Relaxed structures: PbTiO3

In PbTiO3, every O atom was replaced by S or Se. Each began in the structure of PbTiO3, and the atoms and the lattice relaxed within its symmetry.

PbTiS3 (P4mm), relaxed in PBEsol (Quantum ESPRESSO):
{"group": "P4mm", "cell": {"a": 4.638, "c": 5.324}, "sites": [["Pb", "1a", 0, 0, 0.1613], ["S", "1b", 0.5, 0.5, 0.9962], ["S", "2c", 0, 0.5, 0.4701], ["Ti", "1b", 0.5, 0.5, 0.5924]]}

PbTiSe3 (P4mm), unstable to distortion according to a learned potential, relaxed in PBEsol (Quantum ESPRESSO):
{"group": "P4mm", "cell": {"a": 4.862, "c": 5.6}, "sites": [["Pb", "1a", 0, 0, 0.1649], ["Se", "1b", 0.5, 0.5, 0], ["Se", "2c", 0, 0.5, 0.4653], ["Ti", "1b", 0.5, 0.5, 0.5948]]}
